Relaxed structures: HgAl2SeTe3

One point defect at a time was put into HgAl2SeTe3: Al vacancy (site 1 of 2); Te vacancy (site 1 of 3); Se-on-Te antisite (site 1 of 3). The perfect cell has 35 atoms. Its lattice was held, and the atoms relaxed.

HgAl2SeTe3 (P1), relaxed in PBEsol:
35
Lattice="2.9198 9.0564 5.7627 -9.0251 3.0018 5.7642 -2.7389 -9.125 5.7528" pbc="T T T"
Al 0.063 2.932 2.837
Te -4.418 -1.354 4.165
Te -1.483 1.267 4.167
Te 1.492 4.704 4.167
Hg -2.87 -3.059 5.756
Al -6.027 -0.115 5.839
Al 0.009 -0.119 5.836
Hg -2.995 3.002 5.761
Al -0.117 5.943 5.84
Se -7.307 -1.51 7.334
Se -1.271 -1.514 7.331
Se -1.397 4.548 7.335
Se -7.432 4.552 7.338
Te -4.473 -4.65 7.432
Te -4.598 1.412 7.436
Te 1.312 7.47 7.438
Al -8.836 -0.128 8.597
Al -2.801 -0.131 8.594
Al -2.927 5.93 8.598
Te -7.282 -4.417 9.922
Te -10.382 -1.792 9.927
Te -4.347 -1.796 9.924
Te -7.408 1.645 9.926
Te -1.372 1.641 9.924
Te -4.473 4.266 9.929
Te -4.598 10.327 9.933
Hg -5.86 -0.061 11.518
Hg 0.175 -0.065 11.515
Hg -5.985 6.001 11.522
Al -8.891 -3.178 11.596
Al -2.981 2.88 11.597
Se -4.261 1.485 13.092
Te -7.462 -1.651 13.193
Te -7.588 4.41 13.198
Al -5.791 2.867 14.355

HgAl2SeTe3 (P1), relaxed in r2SCAN:
35
Lattice="2.9747 9.1981 5.8049 -9.1599 3.0417 5.7997 -2.7794 -9.278 5.8053" pbc="T T T"
Al 0.073 2.982 2.856
Te -4.529 -1.413 4.228
Te -1.436 1.316 4.23
Te 1.475 4.745 4.23
Hg -2.929 -3.135 5.784
Hg -3.054 3.024 5.783
Al -6.113 -0.121 5.894
Al 0.017 -0.123 5.897
Al -0.108 6.037 5.896
Se -7.453 -1.487 7.352
Se -1.323 -1.488 7.355
Se -7.578 4.673 7.351
Se -1.448 4.671 7.354
Te -4.507 -4.777 7.473
Te -4.633 1.382 7.472
Te 1.372 7.54 7.474
Al -8.962 -0.136 8.657
Al -2.832 -0.137 8.66
Al -2.957 6.022 8.659
Te -7.434 -4.532 10.032
Te -10.47 -1.802 10.031
Te -4.341 -1.803 10.034
Te -7.559 1.627 10.031
Te -1.43 1.626 10.034
Te -4.466 4.356 10.033
Te -4.591 10.515 10.032
Hg -5.959 -0.095 11.587
Hg 0.171 -0.096 11.59
Hg -6.084 6.064 11.586
Al -9.017 -3.24 11.698
Al -3.013 2.918 11.7
Se -4.353 1.552 13.158
Te -7.537 -1.737 13.276
Te -7.663 4.423 13.275
Al -5.862 2.903 14.463

A neutral Al vacancy (site 1 of 2) in HgAl2SeTe3 (P1), 35-atom cell, spin-polarized, relaxed in HSE06:
34
Lattice="2.9779 9.1834 5.8061 -9.1414 3.0358 5.7882 -2.7651 -9.2741 5.815" pbc="T T T"
Te -4.515 -1.359 4.201
Te -0.86 1.951 4.512
Te 0.968 4.053 4.523
Hg -3.072 -3.268 5.634
Al -6.094 -0.106 5.874
Hg -3.052 3.056 5.97
Al -0.173 6.009 5.988
Se -1.407 -1.473 7.192
Se -7.902 5.033 7.154
Te -4.142 -5.149 7.342
Te 1.447 7.583 7.325
Se -7.403 -1.443 7.381
Te -4.656 1.369 7.498
Se -1.535 4.761 7.505
Al -2.847 -0.199 8.619
Al -8.943 -0.035 8.61
Al -3.076 6.14 8.691
Te -10.397 -1.754 9.886
Te -1.466 1.565 9.923
Te -7.333 -4.63 10.027
Te -4.325 -1.904 10.002
Te -7.525 1.686 10.03
Te -4.585 10.441 10.006
Te -4.494 4.414 10.078
Hg -11.752 -6.096 11.491
Hg -5.967 -0.154 11.532
Al -9.034 -3.27 11.566
Al -2.967 2.896 11.622
Al -9.009 2.961 11.808
Hg -5.981 6 11.847
Se -4.271 1.463 13.071
Te -7.635 -1.717 13.21
Te -7.527 4.308 13.474
Al -5.715 2.743 14.492

A neutral Al vacancy (site 1 of 2) in HgAl2SeTe3 (P1), 35-atom cell, spin-polarized, relaxed in PBEsol:
34
Lattice="2.9198 9.0564 5.7627 -9.0251 3.0018 5.7642 -2.7389 -9.125 5.7528" pbc="T T T"
Te -4.403 -1.282 4.147
Te -0.884 1.907 4.38
Te 0.97 4.021 4.391
Hg -3.016 -3.165 5.647
Al -6.03 -0.105 5.833
Hg -2.986 3.011 5.908
Al -0.184 5.921 5.921
Se -1.365 -1.492 7.191
Se -7.765 4.926 7.2
Te 1.376 7.525 7.299
Te -4.161 -4.976 7.354
Se -7.276 -1.476 7.373
Te -4.643 1.423 7.459
Se -1.482 4.645 7.479
Al -2.834 -0.164 8.558
Al -8.84 -0.045 8.56
Al -3.032 6.063 8.629
Te -10.346 -1.747 9.815
Te -1.423 1.61 9.837
Te -7.21 -4.518 9.897
Te -4.352 -1.888 9.875
Te -7.403 1.711 9.921
Te -4.631 10.256 9.915
Te -4.516 4.341 9.956
Hg -11.595 -5.991 11.432
Al -8.923 -3.228 11.485
Hg -5.889 -0.112 11.452
Al -2.966 2.897 11.545
Al -8.917 2.933 11.707
Hg -5.939 5.957 11.738
Se -4.203 1.404 13.005
Te -7.578 -1.626 13.12
Te -7.486 4.312 13.394
Al -5.685 2.705 14.381

A neutral Al vacancy (site 1 of 2) in HgAl2SeTe3 (P1), 35-atom cell, spin-polarized, relaxed in r2SCAN:
34
Lattice="2.9747 9.1981 5.8049 -9.1599 3.0417 5.7997 -2.7794 -9.278 5.8053" pbc="T T T"
Te -4.52 -1.334 4.196
Te -0.869 1.946 4.492
Te 0.969 4.078 4.508
Hg -3.11 -3.278 5.618
Al -6.114 -0.106 5.885
Hg -3.054 3.04 5.957
Al -0.18 6.021 5.994
Se -1.424 -1.466 7.195
Se -7.864 5.004 7.191
Te 1.441 7.605 7.322
Te -4.209 -5.105 7.357
Se -7.412 -1.444 7.401
Te -4.681 1.388 7.504
Se -1.543 4.774 7.509
Al -2.858 -0.183 8.618
Al -8.969 -0.035 8.618
Al -3.082 6.158 8.691
Te -10.43 -1.756 9.897
Te -1.481 1.59 9.93
Te -7.35 -4.626 10.01
Te -4.344 -1.899 9.987
Te -7.555 1.705 10.028
Te -4.616 10.443 10.004
Te -4.522 4.434 10.069
Hg -11.754 -6.088 11.491
Hg -5.998 -0.153 11.516
Al -9.05 -3.279 11.571
Al -3.003 2.913 11.625
Al -9.044 2.965 11.817
Hg -6.009 6.022 11.85
Se -4.292 1.469 13.074
Te -7.669 -1.705 13.209
Te -7.557 4.319 13.478
Al -5.743 2.747 14.489

A neutral Te vacancy (site 1 of 3) in HgAl2SeTe3 (P1), 35-atom cell, relaxed in HSE06:
34
Lattice="2.9779 9.1834 5.8061 -9.1414 3.0358 5.7882 -2.7651 -9.2741 5.815" pbc="T T T"
Hg -0.048 0.057 0.062
Al -0.244 3.1 3.027
Te -4.583 -1.424 4.191
Te 1.35 4.764 4.32
Hg -2.037 2.133 4.8
Hg -3.089 -3.288 5.626
Al -6.035 -0.023 5.887
Al -0.152 6.149 6
Te -4.133 1.481 6.963
Se -1.551 4.718 7.229
Se -7.407 -1.399 7.34
Se -1.388 -1.614 7.369
Te -4.684 -4.647 7.497
Se -7.813 4.804 7.512
Te 1.381 7.617 7.581
Al -2.784 -0.051 8.622
Al -2.983 6.012 8.584
Al -8.962 -0.126 8.666
Te -10.432 -1.835 10.025
Te -4.296 -1.693 10.04
Te -7.504 1.629 10.025
Te -4.504 4.352 9.994
Te -1.429 1.67 10.094
Te -4.619 10.56 10.089
Te -7.437 -4.643 10.314
Hg -6.025 6.119 11.524
Hg -5.921 -0.142 11.693
Al -3.081 2.944 11.715
Al -9.067 -3.269 11.794
Al -8.762 2.47 12.094
Se -4.413 1.619 13.22
Te -7.599 -1.697 13.336
Te -7.669 4.456 13.295
Al -5.856 3.004 14.611

A neutral Te vacancy (site 1 of 3) in HgAl2SeTe3 (P1), 35-atom cell, relaxed in PBEsol:
34
Lattice="2.9198 9.0564 5.7627 -9.0251 3.0018 5.7642 -2.7389 -9.125 5.7528" pbc="T T T"
Hg -0.044 0.045 0.057
Al -0.15 2.996 3.03
Te -4.475 -1.408 4.177
Te 1.389 4.757 4.241
Hg -1.831 1.935 4.946
Hg -2.978 -3.176 5.741
Al -5.971 -0.008 5.836
Al -0.201 6.057 5.918
Te -4.1 1.551 6.914
Se -1.533 4.553 7.155
Se -1.318 -1.539 7.316
Se -7.275 -1.393 7.358
Te -4.636 -4.602 7.525
Se -7.63 4.643 7.5
Te 1.269 7.559 7.527
Al -2.939 5.894 8.522
Al -8.889 -0.096 8.617
Al -2.805 -0.042 8.558
Te -4.374 -1.675 9.911
Te -7.444 1.718 9.897
Te -4.515 4.278 9.918
Te -10.375 -1.818 9.958
Te -1.395 1.695 9.972
Te -4.666 10.36 9.973
Te -7.294 -4.618 10.208
Hg -5.92 6.088 11.51
Hg -5.939 -0.045 11.571
Al -3.059 2.893 11.627
Al -8.935 -3.228 11.682
Al -8.919 2.8 11.748
Se -4.36 1.535 13.138
Te -7.529 -1.632 13.246
Te -7.624 4.52 13.205
Al -5.843 2.95 14.453

A neutral Te vacancy (site 1 of 3) in HgAl2SeTe3 (P1), 35-atom cell, relaxed in r2SCAN:
34
Lattice="2.9747 9.1981 5.8049 -9.1599 3.0417 5.7997 -2.7794 -9.278 5.8053" pbc="T T T"
Al -0.228 3.099 3.026
Te -4.599 -1.415 4.197
Te 1.345 4.787 4.322
Hg -2.003 2.109 4.794
Hg -3.112 -3.305 5.616
Hg -2.832 -9.231 5.854
Al -6.052 -0.017 5.905
Al -0.168 6.162 6.008
Te -4.152 1.502 6.969
Se -1.564 4.724 7.234
Se -1.403 -1.599 7.354
Se -7.418 -1.393 7.362
Te -4.707 -4.652 7.508
Se -7.82 4.807 7.529
Te 1.364 7.645 7.588
Al -2.8 -0.042 8.615
Al -2.995 6.02 8.589
Al -8.983 -0.115 8.672
Te -10.461 -1.833 10.022
Te -4.325 -1.685 10.028
Te -7.526 1.654 10.018
Te -4.526 4.354 9.991
Te -1.446 1.693 10.085
Te -4.642 10.569 10.091
Te -7.462 -4.637 10.312
Hg -6.033 6.138 11.523
Hg -5.952 -0.135 11.693
Al -3.104 2.946 11.722
Al -9.098 -3.268 11.796
Al -8.811 2.505 12.073
Se -4.427 1.624 13.234
Te -7.636 -1.687 13.339
Te -7.701 4.476 13.287
Al -5.884 3.016 14.607

A neutral Se-on-Te antisite (site 1 of 3) in HgAl2SeTe3 (P1), 35-atom cell, relaxed in HSE06:
35
Lattice="2.9779 9.1834 5.8061 -9.1414 3.0358 5.7882 -2.7651 -9.2741 5.815" pbc="T T T"
Al 0.043 2.908 2.949
Te -4.507 -1.455 4.247
Te 1.47 4.716 4.233
Se -1.283 1.413 4.323
Hg -3.016 2.985 5.738
Hg -2.928 -3.18 5.83
Al -0.004 -0.018 5.811
Hg 2.949 9.161 5.802
Al -6.097 -0.124 5.87
Al -0.093 6.045 5.887
Se -7.441 -1.47 7.348
Se -1.319 -1.421 7.269
Se -1.438 4.652 7.315
Te -4.593 1.382 7.428
Se -7.588 4.643 7.368
Te -4.485 -4.837 7.524
Te 1.365 7.541 7.494
Al -2.811 -0.13 8.645
Al -2.933 5.994 8.65
Al -8.959 -0.129 8.657
Te -7.422 -4.575 10.038
Te -10.431 -1.816 10.049
Te -4.312 -1.79 10.032
Te -7.552 1.635 10.009
Te -1.407 1.604 10.047
Te -4.588 10.492 10.023
Te -4.431 4.347 10.052
Hg -5.963 -0.091 11.576
Hg -6.044 6.071 11.593
Al -8.997 -3.269 11.721
Al -2.989 2.891 11.711
Se -4.351 1.524 13.151
Te -7.636 4.42 13.248
Te -7.497 -1.766 13.274
Al -5.862 2.879 14.445

A neutral Se-on-Te antisite (site 1 of 3) in HgAl2SeTe3 (P1), 35-atom cell, relaxed in PBEsol:
35
Lattice="2.9198 9.0564 5.7627 -9.0251 3.0018 5.7642 -2.7389 -9.125 5.7528" pbc="T T T"
Al 0.029 2.867 2.927
Te -4.408 -1.381 4.184
Se -1.345 1.359 4.245
Te 1.476 4.696 4.163
Hg -2.962 2.965 5.706
Hg -2.881 -3.103 5.792
Al -6.031 -0.119 5.826
Al -0.025 -0.016 5.75
Al -0.111 5.964 5.841
Hg 2.909 9.052 5.768
Se -7.309 -1.492 7.344
Se -1.271 -1.445 7.252
Se -1.387 4.536 7.306
Te -4.577 1.422 7.393
Se -7.457 4.533 7.374
Te -4.474 -4.7 7.477
Te 1.295 7.494 7.46
Al -8.853 -0.117 8.603
Al -2.795 -0.121 8.576
Al -2.908 5.913 8.592
Te -7.298 -4.447 9.925
Te -10.374 -1.806 9.943
Te -4.344 -1.78 9.915
Te -1.37 1.641 9.926
Te -7.423 1.669 9.907
Te -4.46 4.267 9.941
Te -4.617 10.317 9.926
Hg -5.886 -0.051 11.503
Hg -5.969 6.02 11.523
Al -8.903 -3.205 11.624
Al -2.983 2.862 11.61
Se -4.273 1.466 13.095
Te -7.452 -1.67 13.193
Te -7.591 4.423 13.176
Al -5.814 2.853 14.336

A neutral Se-on-Te antisite (site 1 of 3) in HgAl2SeTe3 (P1), 35-atom cell, relaxed in r2SCAN:
35
Lattice="2.9747 9.1981 5.8049 -9.1599 3.0417 5.7997 -2.7794 -9.278 5.8053" pbc="T T T"
Al 0.04 2.908 2.951
Te -4.518 -1.44 4.247
Te 1.462 4.736 4.227
Se -1.294 1.409 4.312
Hg -3.033 2.99 5.73
Hg -2.944 -3.183 5.826
Al -0.018 -0.016 5.806
Al -6.117 -0.125 5.878
Al -0.103 6.055 5.894
Se -1.324 -1.418 7.273
Se -1.441 4.659 7.323
Se -7.454 -1.468 7.363
Te -4.612 1.392 7.43
Se -7.599 4.651 7.389
Te -4.509 -4.835 7.523
Te 1.354 7.563 7.496
Al -2.821 -0.125 8.64
Al -8.978 -0.123 8.663
Al -2.939 6.005 8.652
Te -7.451 -4.557 10.031
Te -10.463 -1.813 10.048
Te -4.335 -1.786 10.021
Te -1.424 1.626 10.037
Te -7.575 1.654 10.01
Te -4.452 4.356 10.047
Te -4.611 10.506 10.023
Hg -5.986 -0.085 11.571
Hg 0.167 -0.104 11.6
Hg -6.066 6.085 11.589
Al -9.031 -3.266 11.727
Al -3.013 2.898 11.713
Se -4.364 1.532 13.163
Te -7.527 -1.756 13.274
Te -7.667 4.436 13.25
Al -5.886 2.891 14.442
